Triclinic Zn3CoTe4O12 from first principles

Zn3CoTe4O12 was derived from CoTeO3 (Pnma) by replacing 75% of the Co by Zn in an ordered pattern.

How was it computed?
Our DFT code relaxed the cell in HSE06, with our DFT code's soft PAW datasets, plane waves to 420 eV, Gaussian smearing of 0.02 eV, and energies, forces and stresses corrected to twice the k-points along each axis by r2SCAN's change. A copy was also relaxed with r2SCAN (our DFT code).

Computing times, on virtual CPUs of a shared AMD EPYC server
Method | k-points | One run
HSE06 (our DFT code) | 3×2×3 | 2.3 min on 2 CPUs
r2SCAN (our DFT code) | 4×3×4 | 3.4 min on 2 CPUs
r2SCAN+rVV10 (our DFT code) | 4×3×4 | 66 s on 2 CPUs
PBEsol+DMFT (w2dynamics) | 6×6×4 | not given
One run is the wall time to compute the 20-atom cell from scratch, at fixed geometry with those k-points, plus any analysis of its bands, orbitals and charges, which differs between methods. Semilocal runs correct the energies, forces and stresses of HSE06 (our DFT code) for a coarse k-mesh, and a single run's time leaves them out. DMFT's k-points and times are for primitive cells, which can have fewer atoms, and one run covers its bands and all the iterations of its loop.

Spin-orbit coupling is left out of the properties listed below, though the crystal holds Te. The HSE06 k-mesh is coarse, which can put its gap about 0.1 eV off. The spins were started parallel, and another order may lie lower.

What does the calculation predict?
Property | HSE06 | r2SCAN
Band gap (eV) | 4.11 | 1.67
Formation energy (eV/atom) | −1.146 | −1.217
Spin moment per atom (μB) | 0.15 | 0.15
Volume per atom (Å³) | 12.26 | 12.18

PBEsol in our DFT code disagrees on the band gap, giving 0.31 eV. Local-orbital PBEsol in the program GPAW disagrees on the band gap, giving 0.34 eV. Dynamical mean-field theory (PBEsol+DMFT in w2dynamics; U = 8.1 eV and J = 0.88 eV on Co d; a static U of 8 eV on O p and 2 eV on Te p) describes the paramagnet at 600 K. Such results depend on U and J, and a gap is typically 0.6 eV off. The paramagnet is an insulator, whose states are 51% Co d just below the gap and 3% just above. It has a gap of about 3.8 eV and unscreened d moments of up to 2.9 μB.

What is known of its stability?
At 0 K, PBEsol in our DFT code finds no imaginary vibration at the zone centre.

Where are the atoms?
The crystal is triclinic (P-1). Its primitive cell in fractional coordinates:
a, b, c = 6.003, 7.568, 5.396 Å; α, β, γ = 89.91°, 89.92°, 90.23°
O 0.4449 0.2504 0.6651
O 0.5551 0.7496 0.3349
O 0.0549 0.7484 0.1664
O 0.9451 0.2516 0.8336
O 0.1847 0.5647 0.6294
O 0.8153 0.4353 0.3706
O 0.3136 0.4327 0.1274
O 0.6864 0.5673 0.8726
O 0.6869 0.9335 0.8738
O 0.3131 0.0665 0.1262
O 0.8129 0.0681 0.373
O 0.1871 0.9319 0.627
Zn 0 0 0
Zn 0.5 0 0.5
Zn 0.5 0.5 0.5
Co 0 0.5 0
Te 0.0056 0.2516 0.4892
Te 0.9944 0.7484 0.5108
Te 0.4946 0.7498 0.9909
Te 0.5054 0.2502 0.0091